Relaxed structures: FeOCl

In FeOCl, every Fe atom was replaced by Al, V or Cr. Each began in the structure of FeOCl, and the atoms and the lattice relaxed within its symmetry.

FeOCl (P2/c), spin-polarized, relaxed in LDA (CP2K):
{"group": "P2/c", "cell": {"a": 3.276, "b": 7.543, "c": 4.83, "beta": 131.57}, "sites": [["Cl", "2e", 0, 0.3378, 0.25], ["Fe", "2f", 0.5, 0.1229, 0.25], ["O", "2e", 0, 0.0533, 0.75]]}

AlOCl (Pmmn), relaxed in rev-vdW-DF2 (VASP):
{"group": "Pmmn", "origin": 2, "cell": {"a": 3.16, "b": 3.635, "c": 7.796}, "sites": [["Al", "2b", 0.25, 0.75, 0.1068], ["Cl", "2a", 0.25, 0.25, 0.6779], ["O", "2a", 0.25, 0.25, 0.0499]]}

VOCl (P2/c), spin-polarized, relaxed in rev-vdW-DF2 (VASP):
{"group": "P2/c", "cell": {"a": 3.202, "b": 7.478, "c": 4.985, "beta": 129.2}, "sites": [["Cl", "2e", 0, 0.3273, 0.25], ["O", "2e", 0, 0.0831, 0.75], ["V", "2f", 0.5, 0.0969, 0.25]]}

VOCl (P2/c), spin-polarized, relaxed in LDA (CP2K):
{"group": "P2/c", "cell": {"a": 3.09, "b": 7.251, "c": 4.895, "beta": 129.03}, "sites": [["Cl", "2e", 0, 0.3334, 0.25], ["O", "2e", 0, 0.0893, 0.75], ["V", "2f", 0.5, 0.097, 0.25]]}

CrOCl (P2/c), spin-polarized, relaxed in rev-vdW-DF2 (VASP):
{"group": "P2/c", "cell": {"a": 3.154, "b": 7.663, "c": 4.945, "beta": 128.58}, "sites": [["Cl", "2e", 0, 0.3289, 0.75], ["Cr", "2f", 0.5, 0.1082, 0.75], ["O", "2e", 0, 0.0598, 0.25]]}

CrOCl (P2/c), spin-polarized, relaxed in LDA (CP2K):
{"group": "P2/c", "cell": {"a": 3.086, "b": 7.435, "c": 4.837, "beta": 128.13}, "sites": [["Cl", "2e", 0, 0.3332, 0.75], ["Cr", "2f", 0.5, 0.1086, 0.75], ["O", "2e", 0, 0.0632, 0.25]]}

AlOCl (P2/c), held on the lattice of FeOCl, relaxed in rev-vdW-DF2 (VASP):
{"group": "P2/c", "cell": {"a": 3.351, "b": 7.799, "c": 4.913, "beta": 131.91}, "sites": [["Al", "2f", 0.5, 0.1058, 0.25], ["Cl", "2e", 0, 0.3172, 0.25], ["O", "2e", 0, 0.0485, 0.75]]}

AlOCl (P2/c), held on the lattice of FeOCl, relaxed in LDA (CP2K):
{"group": "P2/c", "cell": {"a": 3.277, "b": 7.542, "c": 4.83, "beta": 131.57}, "sites": [["Al", "2f", 0.5, 0.1078, 0.25], ["Cl", "2e", 0, 0.3243, 0.25], ["O", "2e", 0, 0.0495, 0.75]]}
